Tetragonal ScIrPtSn from first principles

This crystal was built from ScRuPtSn (I-4m2) by replacing Ru by Ir.

We optimised the atoms and lattice with plane-wave r2SCAN in our DFT code, keeping the symmetry. For comparison we relaxed it with PBEsol (our DFT code).

Computing times, on virtual CPUs of a shared AMD EPYC server
Method | k-points | One run
r2SCAN (our DFT code) | 12×12×12 | 80 s on 1 CPU
PBEsol (our DFT code) | 12×12×12 | 52 s on 1 CPU
OFR2 (VASP) | 12×12×12 | not given
r2SCAN+rVV10 (VASP) | 12×12×12 | not given
HSE06 (our DFT code) | 10×10×10 | 50 s on 8 CPUs
One run is the wall time to compute the 4-atom cell from scratch, at fixed geometry with those k-points, plus any analysis of its bands, orbitals and charges, which differs between methods.

The plasma energy is the unscreened one, from the bands' slopes on the Fermi surface, which was sampled on a fine grid of its own, and not on the k-mesh. It is not the plasmon's energy, which is shifted by transitions between bands. Among metals that have been measured, Drude fits to optical data mostly come within 10% of such values for simple and noble metals. They are up to about 40% lower for transition metals and their compounds, and lower still for strongly correlated ones. The mean over directions is a root mean square, and can be far from the value in any one direction: here the values in the basal plane and along c differ by a factor of up to 1.7. Spin-orbit coupling can matter with Ir and Pt: in tests on metals with 5d elements, it lowered the plasma energy by 5% typically and 17% at most. The resistivity is only the part that phonons cause in a perfect, ordered crystal, by the Boltzmann equation with harmonic phonons and no thermal expansion. In tests, half of 74 compounds measured 1.1 to 2 times r2SCAN's value, or 1.2 to 2.1 times PBEsol's, in part from their defects. A quarter measured more, carbides often several times as much, and a few about a third less than was computed. Spin-orbit coupling is left out, and can matter with Ir or Pt: in tests with Ta, W, Re, Ir and Pt, leaving it out put the resistivity 4 to 36% low. The mean over directions is the inverse of the mean conductivity, and is near a polycrystal's value.

Method | Formation energy (eV/atom) | Volume per atom (Å³) | Resistivity from phonons at 300 K (mean over directions), in μΩ cm | Drude plasma energy (mean over directions), in eV
r2SCAN | −0.834 | 16.90 | n/a | 2.15
PBEsol | −0.797 | 16.60 | 27.6 | 2.19

It has no band gap in r2SCAN. It has none in HSE06 either.

At 0 K, r2SCAN finds no imaginary vibration in a supercell of 256 atoms.

Tetragonal, I-4m2 (No. 119), with a = 4.189 Å, c = 7.705 Å
Sc 2a (0, 0, 0)
Ir 2d (1/2, 0, 1/4)
Sn 2b (0, 0, 1/2)
Pt 2c (0, 1/2, 1/4)